Crystal record: YSn2 (Fd-3m)

YSn2 was modelled from YAl2 (Fd-3m) by replacing Al by Sn.

r2SCAN: meta-GGA DFT (VASP), gave the structure
MACE-MPA-0: machine-learned potential, relaxed for itself
PBE: plane-wave DFT (GPAW), at the r2SCAN geometry

Computing times, on virtual CPUs of a shared server
Method | k-points | One run
r2SCAN (VASP) | 8×8×8 | not given
r2SCAN (GPAW) | 8×8×8 | 3.7 min on 4 CPUs
PBE (GPAW) | 8×8×8 | 96 s on 2 CPUs
rSCAN (GPAW) | 8×8×8 | 4.3 min on 2 CPUs
MACE-MPA-0 | n/a | under 1 s on 1 CPU
One run is the wall time to compute the 6-atom cell from scratch, at fixed geometry with those k-points, plus any analysis of its bands, orbitals and charges, which differs between methods.

A machine-learned potential finds that this structure, once disturbed, distorts and gains at least 307 meV per atom. The density of states is a broadened average over interpolated bands, and can be 20% or more from the value at the Fermi level itself.

{"space_group": "Fd-3m (No. 227, origin choice 1)", "abc_angstrom": [8.677, 8.677, 8.677], "angles": [90, 90, 90], "sites": [["Sn", "16c", 0.125, 0.125, 0.125], ["Y", "8b", 0, 0, 0.5]]}

At 0 K, r2SCAN finds it unstable against strain.

Property | Method and value
Formation energy (eV/atom) | r2SCAN gives −0.219, MACE-MPA-0 gives −0.246
Volume per atom (Å³) | r2SCAN gives 27.22, MACE-MPA-0 gives 27.67
Density of states at E_F (states/eV per atom) | r2SCAN gives 0.82, PBE gives 0.89
Highest phonon at Γ (cm⁻¹) | r2SCAN gives 175, MACE-MPA-0 gives 184

It has no band gap in r2SCAN.